Magnetic moments of Eu9W4Pd (P63/mmc)

The starting structure is that of Zr9Mo4Ni (P63/mmc), with Zr replaced by Eu, Mo replaced by W, and Ni replaced by Pd.

VASP relaxed the atoms and the lattice in PBE+U, with PBE PAW potentials (Pd, Eu, W_sv), a 520 eV cutoff, Gaussian smearing of 0.1 eV, U = 6 eV on Eu f and 3×3×3 k-points along the computed cell's own vectors. The spins are collinear and spin–orbit coupling is left out, so no moment has an orbital part. An atom's moment is the part within a sphere round it, so the atoms' moments needn't add up to the cell's.

Computing times, on virtual CPUs of a shared server
Method | k-points | Work | Runs | Total CPU time
PBE+U (VASP) | 3×3×3 | 1 cell of 28 atoms, relaxed | 4 | 59 h
A total includes any relaxation, mostly from another method's geometry, and further runs for band edges, spin states, other properties or references, whose cells and meshes can differ.

A machine-learned potential finds that the relaxed structure, once disturbed, distorts and gains about 11 meV per atom or more. The PBE+U formation energy is against the pure elements, each relaxed by the same method, and has no fitted corrections. In a test on known compounds, such values lay typically 0.05 eV per atom from measured enthalpies, and over 0.18 in one case of ten.

Net spin moment of the 28-atom cell: PBE+U gives 140.72 μB
Formation energy: PBE+U gives 0.367 eV/atom
Volume: PBE+U gives 31.88 Å³ per atom

In PBE+U the state given has parallel spins, and no gap or one of under 0.1 eV. Its spins started with sizes of 7 μB on Eu. The crystal was relaxed from a start with parallel spins. No other order was tried, so the true one is left open. The relaxation kept the symmetry of the atoms and their starting spins. Any distortions of under 0.02 Å were then averaged out.

As the formation energy is positive, the crystal is unstable against its elements in this method.

The crystal is hexagonal (P63/mmc). Its 28-atom cell in POSCAR format:
Eu9W4Pd
1.0
10.2306 0 0
-5.1153 8.86 0
0 0 9.8491
Pd Eu W
2 18 8
Direct
0.6667 0.3333 0.75
0.3333 0.6667 0.25
0.8045 0.6091 0.9433
0.3909 0.1955 0.9433
0.8045 0.1955 0.9433
0.1955 0.3909 0.0567
0.6091 0.8045 0.0567
0.1955 0.8045 0.0567
0.1955 0.3909 0.4433
0.6091 0.8045 0.4433
0.1955 0.8045 0.4433
0.8045 0.6091 0.5567
0.3909 0.1955 0.5567
0.8045 0.1955 0.5567
0.4603 0.9206 0.75
0.0794 0.5397 0.75
0.4603 0.5397 0.75
0.5397 0.0794 0.25
0.9206 0.4603 0.25
0.5397 0.4603 0.25
0.0804 0.1607 0.75
0.8393 0.9196 0.75
0.0804 0.9196 0.75
0.9196 0.8393 0.25
0.1607 0.0804 0.25
0.9196 0.0804 0.25
0 0 0
0 0 0.5

Spin moments in μB, in the same order of atoms:
PBE+U: −0.05 −0.05 6.85 6.85 6.85 6.85 6.85 6.85 6.85 6.85 6.85 6.85 6.85 6.85 6.91 6.91 6.91 6.91 6.91 6.91 0.16 0.16 0.16 0.16 0.16 0.16 0.59 0.59